YZrP2 (P4/mmm)

This crystal was modelled from YZrN2 (P4/mmm) by replacing N by P.

How was it computed?
Structure relaxed by r2SCAN in our DFT code. Relaxed separately: PBEsol (our DFT code).

Computing times, on virtual CPUs of a shared AMD EPYC server
Method | k-points | One run
r2SCAN (our DFT code) | 9×9×7 | 18 s on 1 CPU
PBEsol (our DFT code) | 9×9×7 | 11 s on 1 CPU
OFR2 (VASP) | 9×9×7 | not given
r2SCAN+D3(BJ) (our DFT code) | 9×9×7 | 9.8 s on 1 CPU
HSE06 (our DFT code) | 7×7×6 | 41 s on 2 CPUs
HISS (our DFT code) | 7×7×6 | 36 s on 2 CPUs
RPA@r2SCAN (VASP) | n/a | not given
One run is the wall time to compute the 4-atom cell from scratch, at fixed geometry with those k-points, plus any analysis of its bands, orbitals and charges, which differs between methods. The RPA's time for a cell covers about twenty starts of its program, on the primitive cell and several k-meshes, which count as one run.

The formation energy's elemental references include orthorhombic P. The plasma energy is the unscreened one, from the bands' slopes on the Fermi surface, which was sampled on a fine grid of its own, and not on the k-mesh. It is not the plasmon's energy, which is shifted by transitions between bands. Among metals that have been measured, Drude fits to optical data mostly come within 10% of such values for simple and noble metals. They are up to about 40% lower for transition metals and their compounds, and lower still for strongly correlated ones. The mean over directions is a root mean square. The resistivity is only the part that phonons cause in a perfect, ordered crystal, by the Boltzmann equation with harmonic phonons and no thermal expansion. In tests, half of 74 compounds measured 1.1 to 2 times r2SCAN's value, or 1.2 to 2.1 times PBEsol's, in part from their defects. A quarter measured more, carbides often several times as much, and a few about a third less than was computed. The mean over directions is the inverse of the mean conductivity, and is near a polycrystal's value.

Where are the atoms?
The crystal is tetragonal (P4/mmm). Its primitive cell in POSCAR format:
YZrP2
1.0
3.8739 0 0
0 3.8739 0
0 0 5.4467
P Y Zr
2 1 1
Direct
0 0 0.5
0.5 0.5 0
0 0 0
0.5 0.5 0.5

What does the calculation predict?
Formation energy (eV/atom): r2SCAN gives −1.661, PBEsol gives −1.530
Volume per atom (Å³): r2SCAN gives 20.44, PBEsol gives 19.68
Resistivity from phonons at 300 K (mean over directions), in μΩ cm: r2SCAN gives 26.8, PBEsol gives 21.6
Drude plasma energy (mean over directions), in eV: r2SCAN gives 5.16, PBEsol gives 5.19

It has no band gap in r2SCAN, and the states at the Fermi level are mainly Zr d and Y d. It has none in HSE06 or HISS either.

What is known of its stability?
At 0 K, r2SCAN finds no imaginary vibration in a supercell of 128 atoms. The RPA's numerical error is about 5 meV per atom in a crystal with a clear gap and 15 in one without, or at times three times that, so it doesn't resolve smaller differences. In RPA@r2SCAN (VASP), at the r2SCAN geometry, this crystal's formation energy from the elements is −1.604 eV/atom.